Fe2InGe (Fm-3m)

This crystal was derived from Fe2AlGe (Fm-3m) by replacing Al by In.

Method
Structure relaxed by PBEsol in the program VASP. Relaxed separately: the machine-learned potential SevenNet-0 and mBEEF (VASP).

Computing times, on virtual CPUs of a shared AMD EPYC server
Method | k-points | One run
PBEsol (VASP) | 11×11×11 | not given
mBEEF (VASP) | 11×11×11 | not given
r2SCAN (GPAW) | 11×11×11 | 48 s on 8 CPUs
SevenNet-0 | n/a | under 1 s on 1 CPU
One run is the wall time to compute the 4-atom cell from scratch, at fixed geometry with those k-points, plus any analysis of its bands, orbitals and charges, which differs between methods.

A machine-learned potential finds that this structure, once disturbed, distorts and gains at least 194 meV per atom. mBEEF is a meta-GGA that was fitted to molecules, solids and adsorption together. The density of states is a broadened average over interpolated bands, and can be 20% or more from the value at the Fermi level itself. Bulk Fe2InGe was computed with parallel spins. At its relaxed geometry under PBEsol, the lower of two antiparallel starts ends about 55 meV per magnetic atom lower, so the moment, gap and stability given are not the ground state's.

Properties
Formation energy (eV/atom): PBEsol gives 0.241, SevenNet-0 gives 0.157
Spin moment per atom (μB): PBEsol gives 0.76, mBEEF gives 1.10
Volume per atom (Å³): PBEsol gives 13.69, SevenNet-0 gives 14.47
Density of states at E_F (states/eV per atom): PBEsol gives 1.41, mBEEF gives 0.95
Highest phonon at Γ (cm⁻¹): PBEsol gives 224, SevenNet-0 gives 171

It has no band gap in PBEsol, and the states at the Fermi level are mainly Fe d. LDA in the program GPAW disagrees on the spin moment per atom, giving 0.00 μB. The hybrid HSE06 in our DFT code has no result, as its electronic state failed the program's own checks. The hybrid HISS in our DFT code has no result, as its electronic state failed the program's own checks.

Stability
At 0 K, PBEsol finds no imaginary vibration at the zone centre, though SevenNet-0 finds it unstable against strain. In PBEsol it is unstable against its elements.

Structure
The crystal is cubic (Fm-3m). Its primitive cell in extended XYZ format, in Å:
4
Lattice="0 3.0141 3.0141 3.0141 0 3.0141 3.0141 3.0141 0" pbc="T T T"
In 0 0 0
Fe 1.507 1.507 1.507
Fe 4.521 4.521 4.521
Ge 3.014 3.014 3.014